Relaxed structures: Ba2PdAu3Zn4

One point defect at a time was put into Ba2PdAu3Zn4: Au-on-Zn antisite (site 3 of 3); Au vacancy (4-fold site); Au vacancy (5-fold site). The perfect cell has 30 atoms. Its lattice was held, and the atoms relaxed.

Ba2PdAu3Zn4 (P-4m2), relaxed in PBEsol:
{"group": "P-4m2", "cell": {"a": 4.612, "c": 10.126}, "sites": [["Au", "1b", 0.5, 0.5, 0], ["Au", "2g", 0, 0.5, 0.3755], ["Ba", "2g", 0, 0.5, 0.7566], ["Pd", "1a", 0, 0, 0], ["Zn", "1c", 0.5, 0.5, 0.5], ["Zn", "1d", 0, 0, 0.5], ["Zn", "2g", 0, 0.5, 0.1161]]}

A neutral Au-on-Zn antisite (site 3 of 3) in Ba2PdAu3Zn4 (P-4m2), 30-atom cell, relaxed in r2SCAN:
30
Lattice="-4.6637 -4.6637 0 0 0 -10.2208 9.3275 -4.6637 0" pbc="T T T"
Pd 0 -4.664 -10.198
Pd 4.621 -4.378 -10.163
Au 2.332 -2.332 -10.208
Pd 0.042 -0.286 -10.163
Au 2.081 -6.966 -10.148
Au -2.081 -2.362 -10.148
Zn 6.996 -4.664 -9.09
Zn -2.33 -4.671 -8.998
Zn 2.33 -4.656 -8.998
Ba 4.664 -6.996 -7.827
Ba -0.043 -6.965 -7.666
Ba 0.043 -2.363 -7.666
Au 6.996 -4.664 -6.463
Au 2.35 -4.677 -6.324
Au -2.35 -4.65 -6.324
Zn 2.31 -7.047 -5.147
Zn 7.018 -6.945 -5.147
Zn 0 -4.664 -5.072
Zn 9.273 -4.686 -5.145
Zn 4.718 -4.642 -5.145
Zn 2.332 -2.332 -5.061
Au 4.664 -6.996 -4.009
Au 0.004 -6.991 -3.88
Au -0.004 -2.336 -3.88
Ba 2.44 -4.752 -2.486
Ba -2.44 -4.576 -2.486
Ba 6.996 -4.664 -2.41
Zn -0.102 -6.87 -1.298
Zn 0.102 -2.457 -1.298
Au 4.664 -6.996 -1.128

A neutral Au-on-Zn antisite (site 3 of 3) in Ba2PdAu3Zn4 (P-4m2), 30-atom cell, relaxed in PBEsol:
30
Lattice="-4.6123 -4.6123 0 0 0 -10.1255 9.2247 -4.6123 0" pbc="T T T"
Au 2.041 -6.863 -10.068
Pd 0 -4.612 -10.089
Pd 4.546 -4.313 -10.081
Au -2.041 -2.362 -10.068
Au 2.306 -2.306 -10.104
Pd 0.066 -0.299 -10.081
Zn 6.919 -4.612 -9.051
Zn -2.297 -4.627 -8.876
Zn 2.297 -4.598 -8.876
Ba 4.612 -6.919 -7.775
Ba -0.038 -6.893 -7.581
Ba 0.038 -2.331 -7.581
Au 6.919 -4.612 -6.459
Au -2.334 -4.588 -6.251
Au 2.334 -4.637 -6.251
Zn 2.319 -6.993 -5.1
Zn 6.906 -6.844 -5.1
Zn 4.69 -4.625 -5.097
Zn 9.147 -4.6 -5.097
Zn 0 -4.612 -5.026
Zn 2.306 -2.306 -5.017
Au 4.612 -6.919 -3.883
Au -0.02 -2.294 -3.867
Au 4.632 -2.318 -3.867
Ba 2.415 -4.697 -2.468
Ba -2.415 -4.528 -2.468
Ba 6.919 -4.612 -2.371
Zn -0.115 -6.779 -1.321
Zn 0.115 -2.446 -1.321
Au 4.612 -6.919 -1.065

A neutral Au vacancy (4-fold site) in Ba2PdAu3Zn4 (P-4m2), 30-atom cell, relaxed in r2SCAN:
{"group": "C222", "cell": {"a": 6.596, "b": 19.787, "c": 10.221}, "sites": [["Au", "4g", 0, 0.1709, 0], ["Au", "4k", 0.25, 0.25, 0.3847], ["Au", "8l", 0.2482, 0.4186, 0.6301], ["Ba", "4k", 0.25, 0.25, 0.7515], ["Ba", "8l", 0.2488, 0.4185, 0.2378], ["Pd", "2a", 0, 0, 0], ["Pd", "4g", 0, 0.3292, 0], ["Zn", "2c", 0, 0.5, 0.5], ["Zn", "2d", 0, 0, 0.5], ["Zn", "4h", 0, 0.1617, 0.5], ["Zn", "4h", 0, 0.337, 0.5], ["Zn", "4k", 0.25, 0.25, 0.1246], ["Zn", "8l", 0.2437, 0.4164, 0.8948]]}

A neutral Au vacancy (4-fold site) in Ba2PdAu3Zn4 (P-4m2), 30-atom cell, relaxed in PBEsol:
{"group": "C222", "cell": {"a": 6.523, "b": 19.569, "c": 10.126}, "sites": [["Au", "4g", 0, 0.1703, 0], ["Au", "4k", 0.25, 0.25, 0.3868], ["Au", "8l", 0.2478, 0.4192, 0.6333], ["Ba", "4k", 0.25, 0.25, 0.7512], ["Ba", "8l", 0.2491, 0.0817, 0.2379], ["Pd", "2a", 0, 0, 0], ["Pd", "4g", 0, 0.3271, 0], ["Zn", "2c", 0, 0.5, 0.5], ["Zn", "2d", 0, 0, 0.5], ["Zn", "4h", 0, 0.1606, 0.5], ["Zn", "4h", 0, 0.3381, 0.5], ["Zn", "4k", 0.25, 0.25, 0.1281], ["Zn", "8l", 0.238, 0.4172, 0.8965]]}

A neutral Au vacancy (5-fold site) in Ba2PdAu3Zn4 (P-4m2), 30-atom cell, relaxed in r2SCAN:
29
Lattice="-4.6637 -4.6637 0 0 0 -10.2208 9.3275 -4.6637 0" pbc="T T T"
Au 2.194 -6.946 -10.219
Au -2.194 -2.381 -10.219
Zn 6.996 -4.664 -9.104
Zn -2.297 -4.691 -9
Zn 2.297 -4.636 -9
Ba 4.664 -6.996 -7.799
Ba 4.676 -2.36 -7.654
Ba -0.013 -2.303 -7.654
Au 6.996 -4.664 -6.416
Au 2.362 -4.691 -6.317
Au -2.362 -4.636 -6.317
Zn 4.615 -9.11 -5.113
Zn 2.549 -7.044 -5.109
Zn 6.779 -6.947 -5.109
Zn 4.713 -4.881 -5.113
Zn 0 -4.664 -5.085
Zn 2.332 -2.332 -5.078
Au 4.761 -2.424 -3.962
Au -0.097 -2.24 -3.962
Ba 2.356 -4.681 -2.533
Ba -2.356 -4.647 -2.533
Ba 6.996 -4.664 -2.433
Zn -0.051 -6.945 -1.294
Zn 0.051 -2.382 -1.294
Zn 4.664 -6.996 -0.866
Pd 0 -4.664 -0.032
Pd 4.598 -4.536 -0.017
Au 2.332 -2.332 -0.014
Pd 0.065 -0.128 -0.017

A neutral Au vacancy (5-fold site) in Ba2PdAu3Zn4 (P-4m2), 30-atom cell, relaxed in PBEsol:
29
Lattice="-4.6123 -4.6123 0 0 0 -10.1255 9.2247 -4.6123 0" pbc="T T T"
Zn 6.919 -4.612 -9.03
Zn -2.258 -4.649 -8.884
Zn 2.258 -4.575 -8.884
Ba 4.612 -6.919 -7.759
Ba 4.635 -2.351 -7.557
Ba -0.023 -2.262 -7.557
Au 6.919 -4.612 -6.368
Au -2.336 -4.583 -6.252
Au 2.336 -4.642 -6.252
Zn 4.562 -8.94 -5.038
Zn 2.588 -6.969 -5.037
Zn 6.636 -6.868 -5.037
Zn 4.662 -4.897 -5.038
Zn 0 -4.612 -5.025
Zn 2.306 -2.306 -5.018
Au 4.737 -2.427 -3.957
Au -0.125 -2.186 -3.957
Ba -2.331 -4.596 -2.512
Ba 2.331 -4.629 -2.512
Ba 6.919 -4.612 -2.393
Zn -0.062 -6.858 -1.333
Zn 0.062 -2.367 -1.333
Zn 4.612 -6.919 -0.866
Au 2.147 -6.851 -0.005
Pd 0 -4.612 -0.041
Pd 4.526 -4.461 -0.023
Au -2.147 -2.373 -0.005
Au 2.306 -2.306 -0.017
Pd 0.087 -0.151 -0.023
